Relaxed structures: Ni

The outermost plane of Ni on both faces of a (110) film of Ni was replaced by Fe, Cu or Pt. The film has 6 atoms in its cell. They relaxed, at the in-plane lattice that an earlier step gave it.

A (110) film of Ni, about 7 Å thick, spin-polarized, relaxed in PBEsol (Quantum ESPRESSO):
6
Lattice="2.4475 0 0 0 3.4613 0 0 0 19.1189" pbc="T T F"
Ni 1.224 1.731 6.596
Ni 0 0 7.701
Ni 1.224 1.731 8.949
Ni 0 0 10.17
Ni 1.224 1.731 11.418
Ni 0 0 12.523

A (110) film of Ni, about 7 Å thick, with Fe for the outermost Ni, spin-polarized, relaxed in PBEsol (Quantum ESPRESSO):
6
Lattice="2.4475 0 0 0 3.4613 0 0 0 18.9242" pbc="T T F"
Fe 1.224 1.731 6.455
Ni 0 0 7.554
Ni 1.224 1.731 8.854
Ni 0 0 10.07
Ni 1.224 1.731 11.371
Fe 0 0 12.469

A (110) film of Ni, about 7 Å thick, with Cu for the outermost Ni, spin-polarized, relaxed in PBEsol (Quantum ESPRESSO):
6
Lattice="2.4475 0 0 0 3.4613 0 0 0 18.9242" pbc="T T F"
Cu 1.224 1.731 6.4
Ni 0 0 7.62
Ni 1.224 1.731 8.851
Ni 0 0 10.073
Ni 1.224 1.731 11.304
Cu 0 0 12.524

A (110) film of Ni, about 7 Å thick, with Pt for the outermost Ni, spin-polarized, relaxed in PBEsol (Quantum ESPRESSO):
6
Lattice="2.4475 0 0 0 3.4613 0 0 0 18.9242" pbc="T T F"
Pt 1.224 1.731 6.243
Ni 0 0 7.627
Ni 1.224 1.731 8.85
Ni 0 0 10.074
Ni 1.224 1.731 11.298
Pt 0 0 12.681
